Computed properties of Pb2BiVO6 (Amm2)

This crystal was modelled from Pb2SbNbO6 (Amm2; itself made from PbZrO3 by substitution) by replacing Nb by V, then replacing Sb by Bi.

The geometry is from PBEsol (VASP, 520 eV cutoff) under symmetry constraints. Single-point runs followed with the hybrid HSEsol (VASP). Values from the machine-learned potential SevenNet-0 follow a separate relaxation.

Computing times, on virtual CPUs of a shared server
Method | k-points | One run
PBEsol (VASP) | 4×8×8 | 2.9 min on 4 CPUs
SCAN (VASP) | 4×8×8 | 10 min on 2 CPUs
HSEsol (VASP) | 2×4×4 | 9.5 min on 8 CPUs
SevenNet-0 | n/a | under 1 s on 1 CPU
One run is the wall time to compute the 10-atom cell from scratch, at fixed geometry with those k-points, plus any analysis of its bands, orbitals and charges, which differs between methods.

The cell's proportions changed by 33% as it relaxed. Spin-orbit coupling is left out of the properties listed below, though the crystal holds Bi and Pb.

Property | Method and value
Band gap (eV) | PBEsol gives 1.25, HSEsol gives 2.02
Formation energy (eV/atom) | PBEsol gives −1.645
Volume per atom (Å³) | PBEsol gives 16.71, SevenNet-0 gives 18.02
Bulk modulus (GPa) | SevenNet-0 gives 30
Harmonic-mean electron mass (m_e) | PBEsol gives 0.749
Harmonic-mean hole mass (m_e) | PBEsol gives 0.87

In PBEsol the gap is direct; the valence edge is mainly O p and Bi s.

At 0 K, SevenNet-0 finds it unstable, with imaginary vibration in a supercell of 80 atoms (down to 52i cm⁻¹).

The crystal is orthorhombic (Amm2). Its primitive cell in fractional coordinates:
a, b, c = 7.528, 4.728, 4.728 Å; α, β, γ = 83.37°, 90°, 90°
O 0 0.0257 0.5863
O 0 0.5863 0.0257
O 0.7017 0.5864 0.5864
O 0.5 0.104 0.5451
O 0.5 0.5451 0.104
O 0.2983 0.5864 0.5864
V 0.5 0.4606 0.4606
Bi 0 0.4974 0.4974
Pb 0.7537 0.9111 0.9111
Pb 0.2463 0.9111 0.9111

V has 4 O at 1.69 to 1.76 Å; Bi has 6 O at 2.22 to 2.58 Å; Pb has 5 O at 2.33 to 2.67 Å.